Computed properties of N2Se3O (Cc)

N2Se3O was derived from N2S3O (Cc) by replacing S by Se.

r2SCAN+D3(BJ): meta-GGA DFT (VASP), gave the structure
HSE06+D3(BJ): hybrid DFT (VASP), at the r2SCAN+D3(BJ) geometry
rev-vdW-DF2: plane-wave DFT (VASP), relaxed for itself
HSEsol: hybrid DFT (VASP), at the r2SCAN+D3(BJ) geometry

Computing times, on virtual CPUs of a shared AMD EPYC server
Method | k-points | One run
r2SCAN+D3(BJ) (VASP) | 6×6×5 | not given
r2SCAN+D3(BJ) (GPAW) | 6×6×5 | 17 min on 8 CPUs
rev-vdW-DF2 (VASP) | 6×6×5 | not given
HSE06+D3(BJ) (VASP) | 3×3×3 | not given
HSEsol (VASP) | 3×3×3 | not given
One run is the wall time to compute the 12-atom cell from scratch, at fixed geometry with those k-points, plus any analysis of its bands, orbitals and charges, which differs between methods.

HSEsol is HSE06's screened hybrid on PBEsol in place of PBE.

Band gap (eV): r2SCAN+D3(BJ) gives 1.75, HSE06+D3(BJ) gives 2.32, rev-vdW-DF2 gives 1.52, HSEsol gives 2.29
Formation energy (eV/atom): r2SCAN+D3(BJ) gives 0.382, rev-vdW-DF2 gives 0.367
Volume per atom (Å³): r2SCAN+D3(BJ) gives 19.48, rev-vdW-DF2 gives 19.41

In r2SCAN+D3(BJ) the gap is nearly direct; the valence edge is mainly Se p and N p; the conduction edge is mainly Se p and N p. In GPAW, r2SCAN+D3(BJ) gives a formation energy of 0.429 eV/atom.

In r2SCAN+D3(BJ) it is unstable against its elements.

The crystal is monoclinic (Cc). Its primitive cell in POSCAR format:
N2Se3O
1.0
4.0287 -4.7355 -0.0284
4.0287 4.7355 -0.0284
-3.3058 0 6.1499
N O Se
4 2 6
Direct
0.892 0.1065 0.0001
0.1065 0.892 0.5001
0.4617 0.0433 0.0569
0.0433 0.4617 0.5569
0.527 0.5496 0.7117
0.5496 0.527 0.2117
0.4384 0.2886 0.9755
0.2886 0.4384 0.4755
0.7228 0.9603 0.1002
0.9603 0.7228 0.6002
0.2869 0.7773 0.3618
0.7773 0.2869 0.8618